Relaxed structures: TiO2

One point defect at a time was put into TiO2: O vacancy; Ti vacancy. The perfect cell has 24 atoms. Its lattice was held, and the atoms relaxed.

A neutral O vacancy in TiO2 (Pbcn), 24-atom cell, relaxed in PBEsol (GPAW):
23
Lattice="-4.5454 0 -4.8907 4.5454 0 -4.8907 4.5454 -5.5004 0" pbc="T T T"
Ti 2.252 -3.701 -8.557
Ti 0.101 -0.734 -8.474
O 1.192 -2.128 -7.773
O 5.581 -4.842 -7.696
O 3.327 -3.384 -6.981
O -1.068 -0.638 -6.937
Ti 2.196 -1.817 -6.193
Ti 4.474 -4.52 -6.03
O 1.253 -3.431 -5.305
O 5.782 -3.394 -5.309
O -3.539 -0.694 -5.283
O 1.036 -0.666 -5.287
O 8.017 -4.913 -4.513
O -1.217 -2.123 -4.496
O 3.5 -4.863 -4.443
Ti 2.277 -3.687 -3.665
Ti 0.025 -0.978 -3.651
O 1.313 -2.094 -2.891
O 5.579 -4.871 -2.84
O 3.352 -3.374 -2.09
O -1.023 -0.688 -2.032
Ti 4.533 -4.559 -1.242
Ti 2.288 -1.805 -1.197
